Relaxed structures: C28H26N4S4

Hydrostatic pressure was applied to C28H26N4S4. The atoms and the lattice relaxed at each pressure.

C28H26N4S4 (P-1), relaxed in rVV10 (VASP) (doubtful: two programs disagree under rVV10):
{"group": "P-1", "cell": {"a": 5.214, "b": 7.093, "c": 17.999, "alpha": 95.41, "beta": 94.83, "gamma": 110.54}, "sites": [["C", "2i", 0.0314, 0.5057, 0.2657], ["C", "2i", 0.0356, 0.5193, 0.8134], ["C", "2i", 0.1201, 0.0655, 0.9853], ["C", "2i", 0.1826, 0.585, 0.1466], ["C", "2i", 0.1833, 0.3355, 0.5146], ["C", "2i", 0.2622, 0.127, 0.1151], ["C", "2i", 0.2766, 0.1273, 0.615], ["C", "2i", 0.2924, 0.6441, 0.8532], ["C", "2i", 0.3292, 0.1926, 0.5372], ["C", "2i", 0.333, 0.1723, 0.0417], ["C", "2i", 0.405, 0.9492, 0.72], ["C", "2i", 0.4314, 0.9901, 0.6385], ["C", "2i", 0.4433, 0.1912, 0.2554], ["C", "2i", 0.4661, 0.2269, 0.1748], ["H", "2i", 0.0404, 0.7333, 0.484], ["H", "2i", 0.0531, 0.0485, 0.6158], ["H", "2i", 0.1851, 0.8805, 0.727], ["H", "2i", 0.2165, 0.3747, 0.4577], ["H", "2i", 0.2234, 0.1213, 0.2624], ["H", "2i", 0.2567, 0.478, 0.5536], ["H", "2i", 0.2648, 0.0565, 0.4951], ["H", "2i", 0.3398, 0.2642, 0.6571], ["H", "2i", 0.3486, 0.9375, 0.3681], ["H", "2i", 0.3521, 0.8451, 0.6007], ["H", "2i", 0.4468, 0.7319, 0.4626], ["H", "2i", 0.4767, 0.6642, 0.7068], ["H", "2i", 0.4874, 0.0933, 0.758], ["N", "2i", 0.0996, 0.529, 0.3307], ["N", "2i", 0.3621, 0.6691, 0.1128], ["S", "2i", 0.0738, 0.0495, 0.887], ["S", "2i", 0.3324, 0.6523, 0.9522]]}

C28H26N4S4 (P-1), relaxed in LDA (CP2K):
{"group": "P-1", "cell": {"a": 5.098, "b": 6.902, "c": 17.698, "alpha": 95.15, "beta": 94.47, "gamma": 110.81}, "sites": [["C", "2i", 0.0203, 0.5135, 0.8148], ["C", "2i", 0.0451, 0.5123, 0.2647], ["C", "2i", 0.1221, 0.0655, 0.9846], ["C", "2i", 0.1797, 0.3383, 0.5131], ["C", "2i", 0.1986, 0.5914, 0.1439], ["C", "2i", 0.2655, 0.13, 0.1148], ["C", "2i", 0.2711, 0.1252, 0.6133], ["C", "2i", 0.2817, 0.6405, 0.8544], ["C", "2i", 0.324, 0.1912, 0.535], ["C", "2i", 0.3397, 0.1748, 0.0408], ["C", "2i", 0.3995, 0.9454, 0.7191], ["C", "2i", 0.4264, 0.9863, 0.6372], ["C", "2i", 0.4492, 0.1971, 0.2557], ["C", "2i", 0.4724, 0.2309, 0.1747], ["H", "2i", 0.0419, 0.0452, 0.6152], ["H", "2i", 0.0498, 0.7296, 0.4843], ["H", "2i", 0.1739, 0.8751, 0.7269], ["H", "2i", 0.2109, 0.3812, 0.4551], ["H", "2i", 0.2237, 0.1276, 0.264], ["H", "2i", 0.2561, 0.0512, 0.4923], ["H", "2i", 0.2575, 0.4847, 0.5527], ["H", "2i", 0.3346, 0.2666, 0.6554], ["H", "2i", 0.3482, 0.9384, 0.3702], ["H", "2i", 0.3488, 0.8369, 0.5991], ["H", "2i", 0.4459, 0.7338, 0.4659], ["H", "2i", 0.4675, 0.6528, 0.7066], ["H", "2i", 0.4813, 0.094, 0.7575], ["N", "2i", 0.1132, 0.5379, 0.3304], ["N", "2i", 0.3772, 0.6754, 0.1075], ["S", "2i", 0.0752, 0.0473, 0.8859], ["S", "2i", 0.32, 0.6487, 0.9536]]}

C28H26N4S4 (P-1), at 1.5 GPa, relaxed in r2SCAN+D3(BJ) (our DFT code):
{"group": "P-1", "cell": {"a": 5.13, "b": 6.821, "c": 17.582, "alpha": 97.12, "beta": 93.67, "gamma": 110.19}, "sites": [["C", "2i", 0.0312, 0.5052, 0.8111], ["C", "2i", 0.0393, 0.5195, 0.269], ["C", "2i", 0.1217, 0.0661, 0.9848], ["C", "2i", 0.1874, 0.5966, 0.147], ["C", "2i", 0.1889, 0.3424, 0.5154], ["C", "2i", 0.2616, 0.1346, 0.1169], ["C", "2i", 0.269, 0.124, 0.6151], ["C", "2i", 0.2901, 0.6319, 0.8511], ["C", "2i", 0.3238, 0.1877, 0.5363], ["C", "2i", 0.3354, 0.178, 0.0421], ["C", "2i", 0.3983, 0.9392, 0.7184], ["C", "2i", 0.4186, 0.9773, 0.6357], ["C", "2i", 0.4452, 0.2039, 0.2594], ["C", "2i", 0.466, 0.2379, 0.1776], ["H", "2i", 0.0351, 0.7177, 0.4806], ["H", "2i", 0.0442, 0.0473, 0.6171], ["H", "2i", 0.179, 0.8686, 0.7273], ["H", "2i", 0.2197, 0.3771, 0.457], ["H", "2i", 0.2252, 0.1304, 0.2676], ["H", "2i", 0.2519, 0.0457, 0.493], ["H", "2i", 0.2754, 0.4918, 0.5548], ["H", "2i", 0.3325, 0.8264, 0.5968], ["H", "2i", 0.3377, 0.2663, 0.6588], ["H", "2i", 0.3614, 0.9528, 0.373], ["H", "2i", 0.4505, 0.7423, 0.4645], ["H", "2i", 0.4758, 0.6459, 0.7013], ["H", "2i", 0.4813, 0.0897, 0.7573], ["N", "2i", 0.1112, 0.5404, 0.3343], ["N", "2i", 0.3651, 0.6787, 0.1115], ["S", "2i", 0.0769, 0.0432, 0.885], ["S", "2i", 0.3275, 0.6434, 0.9514]]}

C28H26N4S4 (P-1), at 1.5 GPa, relaxed in rVV10 (VASP):
{"group": "P-1", "cell": {"a": 5.124, "b": 6.792, "c": 17.579, "alpha": 98.15, "beta": 92.92, "gamma": 109.89}, "sites": [["C", "2i", 0.0286, 0.499, 0.81], ["C", "2i", 0.043, 0.5241, 0.2703], ["C", "2i", 0.1221, 0.0664, 0.9848], ["C", "2i", 0.1874, 0.3444, 0.5151], ["C", "2i", 0.1899, 0.6033, 0.1476], ["C", "2i", 0.2619, 0.1368, 0.1176], ["C", "2i", 0.2665, 0.1247, 0.6151], ["C", "2i", 0.2884, 0.6275, 0.8502], ["C", "2i", 0.323, 0.1882, 0.5359], ["C", "2i", 0.3362, 0.1795, 0.0424], ["C", "2i", 0.3951, 0.9377, 0.7179], ["C", "2i", 0.4157, 0.975, 0.6347], ["C", "2i", 0.446, 0.2067, 0.2609], ["C", "2i", 0.4669, 0.2414, 0.1787], ["H", "2i", 0.0382, 0.7156, 0.481], ["H", "2i", 0.0401, 0.0487, 0.6174], ["H", "2i", 0.1743, 0.8667, 0.7272], ["H", "2i", 0.2205, 0.3777, 0.4564], ["H", "2i", 0.2249, 0.1324, 0.2695], ["H", "2i", 0.2518, 0.0439, 0.4919], ["H", "2i", 0.2728, 0.4963, 0.5552], ["H", "2i", 0.3286, 0.8221, 0.5951], ["H", "2i", 0.3359, 0.269, 0.6597], ["H", "2i", 0.3628, 0.9563, 0.3744], ["H", "2i", 0.4499, 0.7418, 0.4649], ["H", "2i", 0.4763, 0.6413, 0.6989], ["H", "2i", 0.4774, 0.0904, 0.7575], ["N", "2i", 0.1175, 0.5429, 0.3359], ["N", "2i", 0.3677, 0.6846, 0.1108], ["S", "2i", 0.0779, 0.0429, 0.8842], ["S", "2i", 0.3255, 0.6407, 0.9513]]}

C28H26N4S4 (P-1), at 1.5 GPa, relaxed in HSE06+D3(BJ) (our DFT code):
{"group": "P-1", "cell": {"a": 5.126, "b": 6.856, "c": 17.627, "alpha": 96.74, "beta": 94.0, "gamma": 110.14}, "sites": [["C", "2i", 0.0347, 0.5097, 0.8122], ["C", "2i", 0.0351, 0.5146, 0.2679], ["C", "2i", 0.1217, 0.0661, 0.9849], ["C", "2i", 0.1847, 0.5941, 0.1466], ["C", "2i", 0.1881, 0.3421, 0.5163], ["C", "2i", 0.2611, 0.1325, 0.1164], ["C", "2i", 0.2708, 0.1254, 0.6158], ["C", "2i", 0.2909, 0.6358, 0.8523], ["C", "2i", 0.3239, 0.1891, 0.5373], ["C", "2i", 0.3343, 0.1762, 0.0417], ["C", "2i", 0.3998, 0.9416, 0.7192], ["C", "2i", 0.42, 0.9798, 0.6369], ["C", "2i", 0.4449, 0.2005, 0.2581], ["C", "2i", 0.4651, 0.2343, 0.1765], ["H", "2i", 0.0357, 0.7179, 0.4795], ["H", "2i", 0.0461, 0.0494, 0.6179], ["H", "2i", 0.1802, 0.872, 0.7278], ["H", "2i", 0.2171, 0.3766, 0.4581], ["H", "2i", 0.2247, 0.1285, 0.266], ["H", "2i", 0.2515, 0.0485, 0.4941], ["H", "2i", 0.2752, 0.4903, 0.5555], ["H", "2i", 0.3339, 0.8301, 0.5983], ["H", "2i", 0.3397, 0.2664, 0.6591], ["H", "2i", 0.36, 0.9511, 0.3717], ["H", "2i", 0.4506, 0.7411, 0.4637], ["H", "2i", 0.4765, 0.6501, 0.7032], ["H", "2i", 0.4825, 0.0909, 0.7578], ["N", "2i", 0.1066, 0.5359, 0.3327], ["N", "2i", 0.3628, 0.6764, 0.1119], ["S", "2i", 0.0758, 0.045, 0.8856], ["S", "2i", 0.3292, 0.6471, 0.9519]]}

C28H26N4S4 (P-1), at 3 GPa, relaxed in r2SCAN+D3(BJ) (our DFT code):
{"group": "P-1", "cell": {"a": 5.058, "b": 6.627, "c": 17.34, "alpha": 98.83, "beta": 92.32, "gamma": 109.77}, "sites": [["C", "2i", 0.0275, 0.4933, 0.8086], ["C", "2i", 0.0456, 0.5288, 0.272], ["C", "2i", 0.1233, 0.0671, 0.9846], ["C", "2i", 0.1889, 0.3457, 0.5138], ["C", "2i", 0.1916, 0.6083, 0.1479], ["C", "2i", 0.2604, 0.1395, 0.1185], ["C", "2i", 0.2618, 0.1248, 0.6151], ["C", "2i", 0.2882, 0.6227, 0.8491], ["C", "2i", 0.32, 0.1851, 0.535], ["C", "2i", 0.3376, 0.182, 0.0427], ["C", "2i", 0.3923, 0.9366, 0.7177], ["C", "2i", 0.4087, 0.9707, 0.6338], ["C", "2i", 0.445, 0.2089, 0.2626], ["C", "2i", 0.4652, 0.245, 0.1801], ["H", "2i", 0.0345, 0.0499, 0.6182], ["H", "2i", 0.0372, 0.7108, 0.4813], ["H", "2i", 0.1722, 0.8642, 0.7285], ["H", "2i", 0.2223, 0.3753, 0.4543], ["H", "2i", 0.2238, 0.1319, 0.2719], ["H", "2i", 0.247, 0.0364, 0.4912], ["H", "2i", 0.2788, 0.5018, 0.5534], ["H", "2i", 0.3171, 0.8142, 0.5943], ["H", "2i", 0.3342, 0.2726, 0.66], ["H", "2i", 0.3701, 0.9621, 0.377], ["H", "2i", 0.4518, 0.7468, 0.4661], ["H", "2i", 0.4759, 0.0931, 0.7572], ["H", "2i", 0.4776, 0.6365, 0.6963], ["N", "2i", 0.1199, 0.5461, 0.3375], ["N", "2i", 0.3666, 0.6884, 0.1097], ["S", "2i", 0.081, 0.0416, 0.8834], ["S", "2i", 0.322, 0.6363, 0.9506]]}

C28H26N4S4 (P-1), at 3 GPa, relaxed in LDA (CP2K):
{"group": "P-1", "cell": {"a": 4.961, "b": 6.462, "c": 17.135, "alpha": 99.6, "beta": 91.31, "gamma": 109.88}, "sites": [["C", "2i", 0.0142, 0.4838, 0.8087], ["C", "2i", 0.058, 0.537, 0.2721], ["C", "2i", 0.1257, 0.0674, 0.9843], ["C", "2i", 0.1866, 0.3487, 0.5133], ["C", "2i", 0.2062, 0.6184, 0.1464], ["C", "2i", 0.2545, 0.124, 0.6146], ["C", "2i", 0.2615, 0.1422, 0.1189], ["C", "2i", 0.2795, 0.6169, 0.8492], ["C", "2i", 0.3149, 0.1834, 0.534], ["C", "2i", 0.3428, 0.1849, 0.0427], ["C", "2i", 0.3856, 0.9339, 0.7174], ["C", "2i", 0.4012, 0.9665, 0.633], ["C", "2i", 0.4501, 0.214, 0.2637], ["C", "2i", 0.4698, 0.2493, 0.1808], ["H", "2i", 0.0204, 0.0501, 0.6188], ["H", "2i", 0.0458, 0.7052, 0.4804], ["H", "2i", 0.1593, 0.8601, 0.7296], ["H", "2i", 0.2199, 0.3793, 0.4523], ["H", "2i", 0.2227, 0.1369, 0.2748], ["H", "2i", 0.2401, 0.0286, 0.4891], ["H", "2i", 0.2808, 0.5113, 0.5536], ["H", "2i", 0.308, 0.8037, 0.5925], ["H", "2i", 0.3289, 0.2781, 0.6603], ["H", "2i", 0.3713, 0.9664, 0.3794], ["H", "2i", 0.4498, 0.7495, 0.4679], ["H", "2i", 0.4691, 0.0969, 0.7579], ["H", "2i", 0.4704, 0.6248, 0.6942], ["N", "2i", 0.135, 0.5539, 0.3384], ["N", "2i", 0.3797, 0.6968, 0.1046], ["S", "2i", 0.0867, 0.0412, 0.8825], ["S", "2i", 0.3118, 0.6312, 0.9515]]}

C28H26N4S4 (P-1), at 4.5 GPa, relaxed in r2SCAN+D3(BJ) (our DFT code):
{"group": "P-1", "cell": {"a": 5.004, "b": 6.494, "c": 17.159, "alpha": 100.02, "beta": 91.16, "gamma": 109.75}, "sites": [["C", "2i", 0.0245, 0.484, 0.8065], ["C", "2i", 0.0504, 0.5354, 0.2742], ["C", "2i", 0.1251, 0.0684, 0.9846], ["C", "2i", 0.1901, 0.3475, 0.5123], ["C", "2i", 0.1952, 0.6169, 0.1484], ["C", "2i", 0.2558, 0.126, 0.6154], ["C", "2i", 0.2583, 0.1426, 0.1197], ["C", "2i", 0.2871, 0.6157, 0.8472], ["C", "2i", 0.3177, 0.1835, 0.5343], ["C", "2i", 0.3395, 0.1859, 0.0433], ["C", "2i", 0.3879, 0.9356, 0.7174], ["C", "2i", 0.4009, 0.9671, 0.6326], ["C", "2i", 0.4435, 0.2105, 0.2649], ["C", "2i", 0.4631, 0.2495, 0.1821], ["H", "2i", 0.0264, 0.0524, 0.6194], ["H", "2i", 0.0377, 0.7059, 0.4819], ["H", "2i", 0.1669, 0.8611, 0.7296], ["H", "2i", 0.2208, 0.1295, 0.2749], ["H", "2i", 0.2253, 0.3725, 0.4517], ["H", "2i", 0.2436, 0.0296, 0.4903], ["H", "2i", 0.2834, 0.5089, 0.5517], ["H", "2i", 0.3051, 0.8064, 0.5928], ["H", "2i", 0.3312, 0.278, 0.661], ["H", "2i", 0.3765, 0.9679, 0.3799], ["H", "2i", 0.4518, 0.7495, 0.4671], ["H", "2i", 0.4706, 0.0969, 0.7573], ["H", "2i", 0.4815, 0.6323, 0.6924], ["N", "2i", 0.1267, 0.5491, 0.3397], ["N", "2i", 0.3677, 0.6953, 0.1077], ["S", "2i", 0.0865, 0.0408, 0.8826], ["S", "2i", 0.3171, 0.629, 0.9496]]}

C28H26N4S4 (P-1), at 4.5 GPa, relaxed in LDA (CP2K):
{"group": "P-1", "cell": {"a": 4.913, "b": 6.35, "c": 16.982, "alpha": 100.73, "beta": 90.28, "gamma": 109.78}, "sites": [["C", "2i", 0.0134, 0.4768, 0.8064], ["C", "2i", 0.0608, 0.5409, 0.2745], ["C", "2i", 0.1274, 0.0682, 0.9843], ["C", "2i", 0.1876, 0.3492, 0.5119], ["C", "2i", 0.2073, 0.6247, 0.1473], ["C", "2i", 0.249, 0.1257, 0.6153], ["C", "2i", 0.2584, 0.1442, 0.1203], ["C", "2i", 0.28, 0.6115, 0.8472], ["C", "2i", 0.3128, 0.1812, 0.5336], ["C", "2i", 0.3439, 0.1875, 0.0435], ["C", "2i", 0.3831, 0.9343, 0.7175], ["C", "2i", 0.3939, 0.9637, 0.6323], ["C", "2i", 0.4467, 0.2141, 0.2659], ["C", "2i", 0.4667, 0.2521, 0.1828], ["H", "2i", 0.013, 0.0534, 0.6204], ["H", "2i", 0.0461, 0.7012, 0.4807], ["H", "2i", 0.1563, 0.8584, 0.7311], ["H", "2i", 0.2179, 0.1327, 0.2775], ["H", "2i", 0.2217, 0.3746, 0.4499], ["H", "2i", 0.2375, 0.0215, 0.4887], ["H", "2i", 0.2857, 0.517, 0.5517], ["H", "2i", 0.2956, 0.7966, 0.5918], ["H", "2i", 0.3262, 0.2838, 0.6616], ["H", "2i", 0.3779, 0.9723, 0.382], ["H", "2i", 0.45, 0.7528, 0.4686], ["H", "2i", 0.4663, 0.1021, 0.758], ["H", "2i", 0.477, 0.6224, 0.6903], ["N", "2i", 0.14, 0.5545, 0.3406], ["N", "2i", 0.3779, 0.7007, 0.1032], ["S", "2i", 0.093, 0.0411, 0.8817], ["S", "2i", 0.3081, 0.6266, 0.9504]]}
